Relaxed structures: InAlN2

One point defect at a time was put into InAlN2: N vacancy (next to 3 Al and 1 In); N vacancy (next to 1 Al); Al vacancy. The perfect cell has 28 atoms. Its lattice was held, and the atoms relaxed.

InAlN2 (R3m), relaxed in PBE (Quantum ESPRESSO):
{"group": "R3m", "cell": {"a": 3.329, "c": 16.531}, "sites": [["Al", "3a", 0, 0, 0.0009], ["In", "3a", 0, 0, 0.501], ["N", "3a", 0, 0, 0.1142], ["N", "3a", 0, 0, 0.6338]]}

A neutral N vacancy (next to 3 Al and 1 In) in InAlN2 (R3m), 28-atom cell, spin-polarized, relaxed in PBE (Quantum ESPRESSO):
{"group": "R3", "cell": {"a": 8.807, "c": 16.531}, "sites": [["Al", "3a", 0, 0, 0.5717], ["Al", "9b", 0.056, 0.2722, 0.2379], ["Al", "9b", 0.1429, 0.7085, 0.5746], ["In", "3a", 0, 0, 0.0928], ["In", "9b", 0.0489, 0.2396, 0.738], ["In", "9b", 0.142, 0.7152, 0.0698], ["N", "3a", 0, 0, 0.6849], ["N", "9b", 0.0409, 0.2313, 0.8713], ["N", "9b", 0.0483, 0.2367, 0.3482], ["N", "9b", 0.1414, 0.7068, 0.2043], ["N", "9b", 0.15, 0.713, 0.6878]]}

A neutral N vacancy (next to 1 Al) in InAlN2 (R3m), 28-atom cell, relaxed in PBE (Quantum ESPRESSO):
{"group": "R3", "cell": {"a": 8.807, "c": 16.531}, "sites": [["Al", "3a", 0, 0, 0.1293], ["Al", "9b", 0.0467, 0.239, 0.8107], ["Al", "9b", 0.1456, 0.7167, 0.1448], ["In", "3a", 0, 0, 0.6454], ["In", "9b", 0.0428, 0.2161, 0.3101], ["In", "9b", 0.1458, 0.7206, 0.6422], ["N", "3a", 0, 0, 0.7789], ["N", "9b", 0.0495, 0.2383, 0.4448], ["N", "9b", 0.0549, 0.2469, 0.9245], ["N", "9b", 0.1446, 0.7137, 0.7776], ["N", "9b", 0.1453, 0.7224, 0.2585]]}

A neutral Al vacancy in InAlN2 (R3m), 28-atom cell, spin-polarized, relaxed in PBE (Quantum ESPRESSO):
{"group": "R3", "cell": {"a": 8.807, "c": 16.531}, "sites": [["Al", "9b", 0.0407, 0.2315, 0.6686], ["Al", "9b", 0.1439, 0.7066, 0.0009], ["In", "3a", 0, 0, 0.5029], ["In", "9b", 0.0487, 0.2425, 0.167], ["In", "9b", 0.1401, 0.7117, 0.5014], ["N", "3a", 0, 0, 0.1263], ["N", "3a", 0, 0, 0.6342], ["N", "9b", 0.0403, 0.2363, 0.3008], ["N", "9b", 0.0444, 0.2349, 0.7817], ["N", "9b", 0.1002, 0.7262, 0.6277], ["N", "9b", 0.1447, 0.7135, 0.1137]]}
